Relaxed structures: BaPtTe

Films of BaPtTe with (11-20) faces were cut to different thicknesses. Each has the bulk's composition, and bare surfaces. Indices refer to the conventional cell of the ordered crystal (P63/mmc). The in-plane lattice was held at the bulk's, and all atoms relaxed.

The (11-20) surface of BaPtTe (P63/mmc), 4.6 Å film, relaxed in r2SCAN (VASP):
12
Lattice="9.2885 0 0 0 8.0838 0 0 0 15.305" pbc="T T F"
Te 2.322 0.018 5.978
Te 6.966 8.066 5.978
Ba 0 4.042 6.749
Ba 4.644 4.042 6.749
Pt 6.966 2.01 7.645
Pt 2.322 6.074 7.645
Pt 2.322 2.032 7.66
Pt 6.966 6.052 7.66
Ba 0 0 8.556
Ba 4.644 0 8.556
Te 6.966 4.024 9.327
Te 2.322 4.06 9.327

The (11-20) surface of BaPtTe (P63/mmc), 4.6 Å film, relaxed in PBEsol (VASP):
12
Lattice="9.1093 0 0 0 8.0046 0 0 0 15.305" pbc="T T F"
Te 2.277 0.013 5.976
Te 6.832 7.992 5.976
Ba 0 4.002 6.757
Ba 4.555 4.002 6.757
Pt 6.832 1.994 7.647
Pt 2.277 6.011 7.647
Pt 2.277 2.009 7.658
Pt 6.832 5.996 7.658
Ba 0 0 8.548
Ba 4.555 0 8.548
Te 2.277 4.015 9.329
Te 6.832 3.99 9.329

The (11-20) surface of BaPtTe (P63/mmc), 6.9 Å film, relaxed in r2SCAN (VASP):
18
Lattice="9.2885 0 0 0 8.0838 0 0 0 17.6099" pbc="T T F"
Te 2.322 1.348 6.327
Te 6.966 6.736 6.327
Ba 0 4.042 6.492
Ba 4.644 4.042 6.492
Pt 6.966 1.232 6.958
Pt 2.322 6.852 6.958
Ba 0 0 8.805
Ba 4.644 0 8.805
Pt 2.322 2.468 8.805
Te 6.966 2.996 8.805
Te 2.322 5.088 8.805
Pt 6.966 5.616 8.805
Pt 6.966 1.232 10.652
Pt 2.322 6.852 10.652
Ba 0 4.042 11.118
Ba 4.644 4.042 11.118
Te 2.322 1.348 11.283
Te 6.966 6.736 11.283

The (11-20) surface of BaPtTe (P63/mmc), 6.9 Å film, relaxed in PBEsol (VASP):
18
Lattice="9.1093 0 0 0 8.0046 0 0 0 17.6099" pbc="T T F"
Te 2.277 1.34 6.345
Te 6.832 6.664 6.345
Ba 0 4.002 6.522
Ba 4.555 4.002 6.522
Pt 6.832 1.215 6.963
Pt 2.277 6.79 6.963
Ba 0 0 8.805
Ba 4.555 0 8.805
Pt 2.277 2.435 8.805
Te 6.832 2.968 8.805
Te 2.277 5.037 8.805
Pt 6.832 5.57 8.805
Pt 6.832 1.215 10.647
Pt 2.277 6.79 10.647
Ba 0 4.002 11.088
Ba 4.555 4.002 11.088
Te 2.277 1.34 11.265
Te 6.832 6.664 11.265

The (11-20) surface of BaPtTe (P63/mmc), 9.2 Å film, relaxed in r2SCAN (VASP):
24
Lattice="9.2885 0 0 0 8.0838 0 0 0 19.9149" pbc="T T F"
Te 2.322 0.003 5.528
Te 6.966 8.081 5.528
Ba 0 4.042 6.237
Ba 4.644 4.042 6.237
Pt 2.322 2.02 7.167
Pt 6.966 2.016 7.165
Pt 2.322 6.068 7.165
Pt 6.966 6.064 7.167
Ba 0 0 8.299
Ba 4.644 0 8.299
Te 2.322 4.045 8.84
Te 6.966 4.039 8.84
Te 2.322 0.003 11.075
Te 6.966 8.081 11.075
Ba 0 4.042 11.616
Ba 4.644 4.042 11.616
Pt 6.966 2.022 12.748
Pt 2.322 6.062 12.748
Pt 2.322 2.026 12.75
Pt 6.966 6.058 12.75
Ba 0 0 13.678
Ba 4.644 0 13.678
Te 2.322 4.045 14.387
Te 6.966 4.039 14.387

The (11-20) surface of BaPtTe (P63/mmc), 9.2 Å film, relaxed in PBEsol (VASP):
24
Lattice="9.1093 0 0 0 8.0046 0 0 0 19.9149" pbc="T T F"
Te 2.277 0.002 5.567
Te 6.832 8.003 5.567
Ba 0 4.002 6.301
Ba 4.555 4.002 6.301
Pt 2.277 2 7.208
Pt 6.832 1.998 7.207
Pt 2.277 6.006 7.207
Pt 6.832 6.004 7.208
Ba 0 0 8.311
Ba 4.555 0 8.311
Te 2.277 4.004 8.886
Te 6.832 4.001 8.886
Te 2.277 0.002 11.029
Te 6.832 8.003 11.029
Ba 0 4.002 11.604
Ba 4.555 4.002 11.604
Pt 2.277 2.004 12.708
Pt 6.832 2.002 12.707
Pt 2.277 6.003 12.707
Pt 6.832 6.001 12.708
Ba 0 0 13.614
Ba 4.555 0 13.614
Te 2.277 4.004 14.348
Te 6.832 4.001 14.348
